Tetragonal Co3Cu4Al7 from first principles

The starting structure is that of AlCu (Pm-3m), with 3/7 of the Cu replaced by Co in one ordered arrangement.

Our DFT code relaxed the cell in PBEsol, with our DFT code's soft PAW datasets, plane waves to 420 eV, Gaussian smearing of 0.1 eV. A copy was also relaxed with the machine-learned potential MACE-MPA-0 and r2SCAN (our DFT code).

Computing times, on virtual CPUs of a shared AMD EPYC server
Method | k-points | One run
PBEsol (our DFT code) | 11×11×2 | 47 s on 4 CPUs
r2SCAN (our DFT code) | 11×11×2 | 28 s on 8 CPUs
mBEEF (VASP) | 11×11×2 | not given
HSE06 (our DFT code) | 10×10×2 | 66 s on 16 CPUs
MACE-MPA-0 | n/a | under 1 s on 1 CPU
PBEsol+DMFT (w2dynamics) | 12×12×2 | not given
One run is the wall time to compute the 14-atom cell from scratch, at fixed geometry with those k-points, plus any analysis of its bands, orbitals and charges, which differs between methods. DMFT's k-points and times are for primitive cells, which can have fewer atoms, and one run covers its bands and all the iterations of its loop.

The density of states is a broadened average over interpolated bands, and can be 20% or more from the value at the Fermi level itself. Bulk Co3Cu4Al7 was computed with parallel spins. At its relaxed geometry under PBEsol, the lower of two antiparallel starts ends within 15 meV per magnetic atom, so the true order is left open. The k-mesh alone can make changes of about 3% in the density of states, so its trend here is hardly resolved.

data_Co3Cu4Al7
_symmetry_space_group_name_H-M 'P4/mmm'
_symmetry_Int_Tables_number 123
_cell_length_a 2.903
_cell_length_b 2.903
_cell_length_c 20.219
_cell_angle_alpha 90
_cell_angle_beta 90
_cell_angle_gamma 90
loop_
_atom_site_label
_atom_site_fract_x
_atom_site_fract_y
_atom_site_fract_z
Al1 0 0 0.3656
Al2 0 0 0.216
Al3 0 0 0.0666
Al4 0 0 0.5
Co1 0.5 0.5 0
Co2 0.5 0.5 0.4303
Cu1 0.5 0.5 0.2905
Cu2 0.5 0.5 0.1414

At 0 K, r2SCAN finds no imaginary vibration at the zone centre.

Formation energy (eV/atom): PBEsol gives −0.389, MACE-MPA-0 gives −0.380, r2SCAN gives −0.380
Bulk modulus (GPa): MACE-MPA-0 gives 151, r2SCAN gives 154
Density of states within 0.4 eV of E_F (states/eV per atom): PBEsol gives 0.35, r2SCAN gives 0.23

In VASP, PBEsol converged to another spin state. OFR2 in the program VASP has no result, as it failed a test of convergence.